Relaxed structures: NbNi4

Films of NbNi4 were cut with (001) or (100) faces. Each has the bulk's composition, and bare surfaces. Indices refer to the conventional cell of the ordered crystal (Imma). The in-plane lattice was held at the bulk's, and all atoms relaxed.

NbNi4 (Imma), relaxed in r2SCAN+rVV10:
{"group": "Imma", "cell": {"a": 3.784, "b": 5.043, "c": 12.23}, "sites": [["Nb", "4e", 0, 0.25, 0.6123], ["Ni", "4a", 0, 0, 0], ["Ni", "4e", 0, 0.25, 0.3967], ["Ni", "8h", 0, 0.0172, 0.1946]]}

The (001) surface of NbNi4 (Imma), 12.2 Å film, relaxed in r2SCAN+rVV10:
20
Lattice="5.0434 0 0 0 3.7845 0 0 0 23.873" pbc="T T F"
Ni 2.561 1.892 6.511
Ni 5.004 1.892 6.511
Nb 1.261 0 7.521
Ni 3.783 0 7.682
Ni 2.533 1.892 8.879
Ni 5.032 1.892 8.879
Ni 1.261 0 10.153
Nb 3.783 0 10.264
Ni 0.088 1.892 11.259
Ni 2.434 1.892 11.259
Ni 0.088 0 12.614
Ni 2.434 0 12.614
Nb 3.783 1.892 13.609
Ni 1.261 1.892 13.72
Ni 2.533 0 14.994
Ni 5.032 0 14.994
Ni 3.783 1.892 16.191
Nb 1.261 1.892 16.352
Ni 2.561 0 17.362
Ni 5.004 0 17.362

The (100) surface of NbNi4 (Imma), 7.6 Å film, relaxed in r2SCAN:
40
Lattice="12.2856 0 0 0 5.0606 0 0 0 18.6771" pbc="T T F"
Ni 8.669 0.045 6.386
Ni 8.669 2.486 6.386
Ni 3.616 2.575 6.386
Ni 3.616 5.016 6.386
Ni 6.143 0 6.624
Nb 1.332 1.265 6.587
Ni 6.143 2.53 6.624
Nb 10.953 3.795 6.587
Ni 11.022 1.265 6.715
Ni 1.264 3.795 6.715
Nb 4.76 1.265 8.243
Nb 7.526 3.795 8.243
Ni 9.876 0.054 8.399
Ni 7.538 1.265 8.363
Ni 9.876 2.476 8.399
Ni 2.409 2.584 8.399
Ni 4.747 3.795 8.363
Ni 2.409 5.007 8.399
Ni 0 0 8.464
Ni 0 2.53 8.464
Ni 6.143 0 10.213
Ni 6.143 2.53 10.213
Ni 8.552 0.054 10.278
Ni 10.89 1.265 10.314
Ni 8.552 2.476 10.278
Ni 3.733 2.584 10.278
Ni 1.395 3.795 10.314
Ni 3.733 5.007 10.278
Nb 1.383 1.265 10.434
Nb 10.903 3.795 10.434
Ni 7.407 1.265 11.962
Ni 4.879 3.795 11.962
Ni 0 0 12.053
Nb 4.81 1.265 12.09
Ni 0 2.53 12.053
Nb 7.475 3.795 12.09
Ni 9.759 0.045 12.291
Ni 9.759 2.486 12.291
Ni 2.526 2.575 12.291
Ni 2.526 5.016 12.291

The (100) surface of NbNi4 (Imma), 7.6 Å film, relaxed in PBEsol:
40
Lattice="12.2273 0 0 0 5.0386 0 0 0 18.6771" pbc="T T F"
Ni 8.623 0.04 6.388
Ni 8.623 2.48 6.388
Ni 3.605 2.559 6.388
Ni 3.605 4.999 6.388
Ni 6.114 0 6.631
Nb 1.338 1.26 6.594
Ni 6.114 2.519 6.631
Nb 10.889 3.779 6.594
Ni 10.969 1.26 6.711
Ni 1.258 3.779 6.711
Nb 4.735 1.26 8.252
Nb 7.492 3.779 8.252
Ni 9.826 0.053 8.4
Ni 7.5 1.26 8.367
Ni 9.826 2.466 8.4
Ni 2.401 2.572 8.4
Ni 4.728 3.779 8.367
Ni 2.401 4.986 8.4
Ni 0 0 8.461
Ni 0 2.519 8.461
Ni 6.114 0 10.216
Ni 6.114 2.519 10.216
Ni 8.515 0.053 10.277
Ni 10.841 1.26 10.31
Ni 8.515 2.466 10.277
Ni 3.713 2.572 10.277
Ni 1.386 3.779 10.31
Ni 3.713 4.986 10.277
Nb 1.378 1.26 10.425
Nb 10.849 3.779 10.425
Ni 0 0 12.046
Ni 7.372 1.26 11.966
Ni 0 2.519 12.046
Ni 4.856 3.779 11.966
Nb 4.775 1.26 12.083
Nb 7.452 3.779 12.083
Ni 9.718 0.04 12.289
Ni 9.718 2.48 12.289
Ni 2.509 2.559 12.289
Ni 2.509 4.999 12.289

The (100) surface of NbNi4 (Imma), 7.6 Å film, relaxed in r2SCAN+rVV10:
40
Lattice="12.23 0 0 0 5.0434 0 0 0 18.6771" pbc="T T F"
Ni 8.625 0.045 6.388
Ni 8.625 2.476 6.388
Ni 3.605 2.567 6.388
Ni 3.605 4.998 6.388
Ni 6.115 0 6.623
Nb 1.325 1.261 6.579
Ni 6.115 2.522 6.623
Nb 10.905 3.783 6.579
Ni 10.966 1.261 6.714
Ni 1.264 3.783 6.714
Nb 4.743 1.261 8.251
Nb 7.487 3.783 8.251
Ni 9.828 0.053 8.398
Ni 7.505 1.261 8.371
Ni 9.828 2.469 8.398
Ni 2.402 2.574 8.398
Ni 4.725 3.783 8.371
Ni 2.402 4.991 8.398
Ni 0 0 8.462
Ni 0 2.522 8.462
Ni 6.115 0 10.215
Ni 6.115 2.522 10.215
Ni 8.517 0.053 10.279
Ni 10.84 1.261 10.306
Ni 8.517 2.469 10.279
Ni 3.713 2.574 10.279
Ni 1.39 3.783 10.306
Ni 3.713 4.991 10.279
Nb 1.372 1.261 10.426
Nb 10.858 3.783 10.426
Ni 7.379 1.261 11.963
Ni 4.851 3.783 11.963
Ni 0 0 12.054
Nb 4.79 1.261 12.098
Ni 0 2.522 12.054
Nb 7.44 3.783 12.098
Ni 9.72 0.045 12.289
Ni 9.72 2.476 12.289
Ni 2.51 2.567 12.289
Ni 2.51 4.998 12.289
